Relaxed structures: Mg2HgSTe2

In Mg2HgSTe2, every Hg atom was replaced by Be or Zn. Each began in the structure of Mg2HgSTe2, and the atoms and the lattice relaxed within its symmetry.

Mg2HgSTe2 (Imm2), relaxed in PBEsol+D3(BJ) (GPAW):
{"group": "Imm2", "cell": {"a": 4.38, "b": 4.404, "c": 18.036}, "sites": [["Hg", "2b", 0, 0.5, 0.0144], ["Mg", "2b", 0, 0.5, 0.3309], ["Mg", "2b", 0, 0.5, 0.6506], ["S", "2a", 0, 0, 0.5902], ["Te", "2a", 0, 0, 0.2418], ["Te", "2a", 0, 0, 0.9221]]}

Mg2HgSTe2 (Imm2), relaxed in MS2 (VASP):
{"group": "Imm2", "cell": {"a": 4.436, "b": 4.457, "c": 18.37}, "sites": [["Hg", "2b", 0, 0.5, 0.9872], ["Mg", "2b", 0, 0.5, 0.3486], ["Mg", "2b", 0, 0.5, 0.6685], ["S", "2a", 0, 0, 0.9101], ["Te", "2a", 0, 0, 0.2578], ["Te", "2a", 0, 0, 0.5778]]}

Mg2HgSTe2 (Imm2), relaxed in mBEEF (VASP):
{"group": "Imm2", "cell": {"a": 4.432, "b": 4.46, "c": 18.51}, "sites": [["Hg", "2b", 0, 0.5, 0.9887], ["Mg", "2b", 0, 0.5, 0.3476], ["Mg", "2b", 0, 0.5, 0.6686], ["S", "2a", 0, 0, 0.9099], ["Te", "2a", 0, 0, 0.2571], ["Te", "2a", 0, 0, 0.5783]]}

Mg2HgSTe2 (Imm2), relaxed in PBEsol+D3 (SIESTA):
{"group": "Imm2", "cell": {"a": 4.39, "b": 4.404, "c": 17.969}, "sites": [["Hg", "2b", 0, 0.5, 0.0164], ["Mg", "2b", 0, 0.5, 0.3312], ["Mg", "2b", 0, 0.5, 0.6497], ["S", "2a", 0, 0, 0.5884], ["Te", "2a", 0, 0, 0.2408], ["Te", "2a", 0, 0, 0.9235]]}

Mg2BeSTe2 (Imm2), relaxed in PBEsol (VASP):
{"group": "Imm2", "cell": {"a": 4.062, "b": 4.186, "c": 18.14}, "sites": [["Be", "2b", 0, 0.5, 0.0137], ["Mg", "2b", 0, 0.5, 0.3394], ["Mg", "2b", 0, 0.5, 0.6423], ["S", "2a", 0, 0, 0.5697], ["Te", "2a", 0, 0, 0.2434], ["Te", "2a", 0, 0, 0.9414]]}

Mg2BeSTe2 (Imm2), relaxed in HSE06 (VASP):
{"group": "Imm2", "cell": {"a": 4.082, "b": 4.19, "c": 18.193}, "sites": [["Be", "2b", 0, 0.5, 0.0132], ["Mg", "2b", 0, 0.5, 0.3393], ["Mg", "2b", 0, 0.5, 0.643], ["S", "2a", 0, 0, 0.5704], ["Te", "2a", 0, 0, 0.2434], ["Te", "2a", 0, 0, 0.9406]]}

Mg2ZnSTe2 (Imm2), relaxed in PBEsol (VASP):
{"group": "Imm2", "cell": {"a": 4.245, "b": 4.322, "c": 18.187}, "sites": [["Mg", "2b", 0, 0.5, 0.3355], ["Mg", "2b", 0, 0.5, 0.6463], ["S", "2a", 0, 0, 0.5789], ["Te", "2a", 0, 0, 0.2427], ["Te", "2a", 0, 0, 0.9325], ["Zn", "2b", 0, 0.5, 0.0141]]}

Mg2ZnSTe2 (Imm2), relaxed in PBEsol+D3(BJ) (GPAW):
{"group": "Imm2", "cell": {"a": 4.188, "b": 4.279, "c": 17.949}, "sites": [["Mg", "2b", 0, 0.5, 0.3355], ["Mg", "2b", 0, 0.5, 0.6459], ["S", "2a", 0, 0, 0.5789], ["Te", "2a", 0, 0, 0.2427], ["Te", "2a", 0, 0, 0.9328], ["Zn", "2b", 0, 0.5, 0.0143]]}

Mg2ZnSTe2 (Imm2), relaxed in MS2 (VASP):
{"group": "Imm2", "cell": {"a": 4.278, "b": 4.318, "c": 18.22}, "sites": [["Mg", "2a", 0, 0, 0.3358], ["Mg", "2a", 0, 0, 0.6469], ["S", "2b", 0, 0.5, 0.5792], ["Te", "2b", 0, 0.5, 0.2427], ["Te", "2b", 0, 0.5, 0.932], ["Zn", "2a", 0, 0, 0.0133]]}

Mg2ZnSTe2 (Imm2), relaxed in mBEEF (VASP):
{"group": "Imm2", "cell": {"a": 4.308, "b": 4.318, "c": 18.274}, "sites": [["Mg", "2a", 0, 0, 0.3352], ["Mg", "2a", 0, 0, 0.6481], ["S", "2b", 0, 0.5, 0.5802], ["Te", "2b", 0, 0.5, 0.2425], ["Te", "2b", 0, 0.5, 0.9303], ["Zn", "2a", 0, 0, 0.0138]]}

Mg2ZnSTe2 (Imm2), relaxed in HSE06 (VASP):
{"group": "Imm2", "cell": {"a": 4.284, "b": 4.336, "c": 18.275}, "sites": [["Mg", "2b", 0, 0.5, 0.3351], ["Mg", "2b", 0, 0.5, 0.6474], ["S", "2a", 0, 0, 0.5799], ["Te", "2a", 0, 0, 0.2427], ["Te", "2a", 0, 0, 0.9309], ["Zn", "2b", 0, 0.5, 0.0138]]}

Mg2ZnSTe2 (Imm2), relaxed in PBEsol+D3 (SIESTA):
{"group": "Imm2", "cell": {"a": 4.218, "b": 4.317, "c": 17.87}, "sites": [["Mg", "2a", 0, 0, 0.3355], ["Mg", "2a", 0, 0, 0.6456], ["S", "2b", 0, 0.5, 0.5782], ["Te", "2b", 0, 0.5, 0.2424], ["Te", "2b", 0, 0.5, 0.9332], ["Zn", "2a", 0, 0, 0.0151]]}
